Computed properties of MgHg2ZnSe4 (P-42m)

MgHg2ZnSe4 was modelled from MgCd2ZnSe4 (P-42m; itself made from Cd3ZnSe4 by substitution) by replacing Cd by Hg.

Method
Structure relaxed by r2SCAN in our DFT code. Relaxed separately: the hybrid HSE06 (our DFT code), PBEsol (our DFT code) and the machine-learned potential PET-OMat-S.

Computing times, on virtual CPUs of a shared AMD EPYC server
Method | k-points | One run
r2SCAN (our DFT code) | 6×6×6 | 88 s on 1 CPU
PBEsol (our DFT code) | 6×6×6 | 54 s on 1 CPU
HSE06 (our DFT code) | 3×3×3 | 71 s on 1 CPU
HSEsol (VASP) | 3×3×3 | not given
PET-OMat-S | n/a | under 1 s on 1 CPU
One run is the wall time to compute the 8-atom cell from scratch, at fixed geometry with those k-points, plus any analysis of its bands, orbitals and charges, which differs between methods. Semilocal runs correct the energies, forces and stresses of HSE06 (our DFT code) and HSEsol (VASP) for a coarse k-mesh, and a single run's time leaves them out.

Spin-orbit coupling is left out of the properties listed below, though the crystal holds Hg. The HSE06 k-mesh is coarse, which can put its gap about 0.05 eV off.

Properties
Property | r2SCAN | HSE06 | PBEsol | PET-OMat-S
Band gap (eV) | 0.71 | 1.18 | 0.25 | n/a
Formation energy (eV/atom) | −0.689 | −0.717 | −0.559 | −0.571
Volume per atom (Å³) | 26.87 | 26.99 | 26.40 | 27.89
Bulk modulus (GPa) | n/a | n/a | 53 | 45
Harmonic-mean electron mass (m_e) | 0.079 | 0.098 | n/a | n/a
Harmonic-mean hole mass (m_e) | 0.19 | 0.23 | n/a | n/a
Shear modulus (GPa) | n/a | n/a | 17 | 17
Debye temperature from elasticity (K) | n/a | n/a | 184 | 187

In r2SCAN the gap is direct; the valence edge is mainly Se p; the conduction edge is mainly Hg s and Se s.

Stability
At 0 K, r2SCAN finds no imaginary vibration at the zone centre.

Structure
The crystal is tetragonal (P-42m). Its primitive cell in extended XYZ format, in Å:
8
Lattice="6.0011 0 0 0 6.0011 0 0 0 5.9686" pbc="T T T"
Mg 3.001 3.001 0
Zn 0 0 0
Se 4.546 4.546 1.366
Se 4.546 1.455 4.603
Se 1.455 4.546 4.603
Se 1.455 1.455 1.366
Hg 0 3.001 2.984
Hg 3.001 0 2.984

Mg has 4 Se at 2.58 Å; Zn has 4 Se at 2.47 Å; Hg has 4 Se at 2.67 Å.